Computed properties of RuNiBi2 (P-3m1)

RuNiBi2 was derived from PdNiBi2 (P-3m1; itself made from PdPtBi2 by substitution) by replacing Pd by Ru.

The geometry is from PBE (VASP, 450 eV cutoff) under symmetry constraints. Single-point runs followed with r2SCAN (GPAW). Values from the machine-learned potential MACE-MPA-0 follow a separate relaxation.

Computing times, on virtual CPUs of a shared server
Method | k-points | One run
PBE (VASP) | 11×11×7 | not given
r2SCAN (GPAW) | 11×11×7 | 2.5 min on 6 CPUs
MACE-MPA-0 | n/a | under 1 s on 1 CPU
One run is the wall time to compute the 4-atom cell from scratch, at fixed geometry with those k-points, plus any analysis of its bands, orbitals and charges, which differs between methods.

The density of states is a broadened average over interpolated bands, and can be 20% or more from the value at the Fermi level itself. The properties listed below are for a state with no moment on Ni. The Fermi velocity is from interpolated bands, which at times puts it 10 to 20% too low.

Formation energy (eV/atom): PBE gives 0.169, MACE-MPA-0 gives 0.127
Volume per atom (Å³): PBE gives 20.60, MACE-MPA-0 gives 20.17
Bulk modulus (GPa): MACE-MPA-0 gives 97
Density of states at E_F (states/eV per atom): PBE gives 0.71, r2SCAN gives 0.65
Shear modulus (GPa): MACE-MPA-0 gives 36
Debye temperature from elasticity (K): MACE-MPA-0 gives 214
Highest phonon at Γ (cm⁻¹): MACE-MPA-0 gives 154
Mean Fermi velocity (10⁵ m/s): PBE gives 4.9, r2SCAN gives 5.4

It has no band gap in PBE, and the states at the Fermi level are mainly Ru d and Ni d.

At 0 K, local-orbital vdW-DF-C09 in the program SIESTA finds no imaginary vibration at the zone centre. In PBE it is unstable against its elements.

The crystal is trigonal (P-3m1). Its primitive cell in extended XYZ format, in Å:
4
Lattice="4.1597 0 0 -2.0799 3.6024 0 0 0 5.4995" pbc="T T T"
Ni 0 0 0
Ru 0 0 2.75
Bi 0 2.402 1.353
Bi 2.08 1.201 4.146